Relaxed structures: HfInSe2

In HfInSe2, every Se atom was replaced by S or Te. Each began in the structure of HfInSe2, and the atoms and the lattice relaxed within its symmetry.

HfInSe2 (R-3m), relaxed in r2SCAN (VASP):
{"group": "R-3m", "cell": {"a": 3.678, "c": 28.359}, "sites": [["Hf", "3b", 0, 0, 0.5], ["In", "3a", 0, 0, 0], ["Se", "6c", 0, 0, 0.1103]]}

HfInSe2 (R-3m), relaxed in PBEsol (Quantum ESPRESSO):
{"group": "R-3m", "cell": {"a": 3.612, "c": 27.853}, "sites": [["Hf", "3b", 0, 0, 0.5], ["In", "3a", 0, 0, 0], ["Se", "6c", 0, 0, 0.1083]]}

HfInSe2 (R-3m), relaxed in mBEEF (VASP):
{"group": "R-3m", "cell": {"a": 3.679, "c": 28.881}, "sites": [["Hf", "3b", 0, 0, 0.5], ["In", "3a", 0, 0, 0], ["Se", "6c", 0, 0, 0.1119]]}

HfInS2 (R-3m), relaxed in r2SCAN (VASP):
{"group": "R-3m", "cell": {"a": 3.553, "c": 26.888}, "sites": [["Hf", "3b", 0, 0, 0.5], ["In", "3a", 0, 0, 0], ["S", "6c", 0, 0, 0.1113]]}

HfInS2 (R-3m), relaxed in PBEsol (Quantum ESPRESSO):
{"group": "R-3m", "cell": {"a": 3.5, "c": 26.356}, "sites": [["Hf", "3b", 0, 0, 0.5], ["In", "3a", 0, 0, 0], ["S", "6c", 0, 0, 0.1094]]}

HfInS2 (R-3m), relaxed in mBEEF (VASP):
{"group": "R-3m", "cell": {"a": 3.559, "c": 27.423}, "sites": [["Hf", "3b", 0, 0, 0.5], ["In", "3a", 0, 0, 0], ["S", "6c", 0, 0, 0.1131]]}

HfInTe2 (R-3m), unstable to distortion according to a learned potential, relaxed in PBEsol (Quantum ESPRESSO):
{"group": "R-3m", "cell": {"a": 3.774, "c": 30.265}, "sites": [["Hf", "3b", 0, 0, 0.5], ["In", "3a", 0, 0, 0], ["Te", "6c", 0, 0, 0.1064]]}

HfInTe2 (R-3m), unstable to distortion according to a learned potential, relaxed in mBEEF (VASP):
{"group": "R-3m", "cell": {"a": 3.863, "c": 30.776}, "sites": [["Hf", "3b", 0, 0, 0.5], ["In", "3a", 0, 0, 0], ["Te", "6c", 0, 0, 0.1092]]}

HfInTe2 (R-3m), held on the lattice of HfInSe2, relaxed in r2SCAN (VASP):
{"group": "R-3m", "cell": {"a": 3.678, "c": 28.36}, "sites": [["Hf", "3b", 0, 0, 0.5], ["In", "3a", 0, 0, 0], ["Te", "6c", 0, 0, 0.103]]}

HfInTe2 (R-3m), held on the lattice of HfInSe2, relaxed in PBEsol (Quantum ESPRESSO):
{"group": "R-3m", "cell": {"a": 3.612, "c": 27.854}, "sites": [["Hf", "3b", 0, 0, 0.5], ["In", "3a", 0, 0, 0], ["Te", "6c", 0, 0, 0.1015]]}

HfInTe2 (R-3m), held on the lattice of HfInSe2, relaxed in mBEEF (VASP):
{"group": "R-3m", "cell": {"a": 3.679, "c": 28.884}, "sites": [["Hf", "3b", 0, 0, 0.5], ["In", "3a", 0, 0, 0], ["Te", "6c", 0, 0, 0.1042]]}
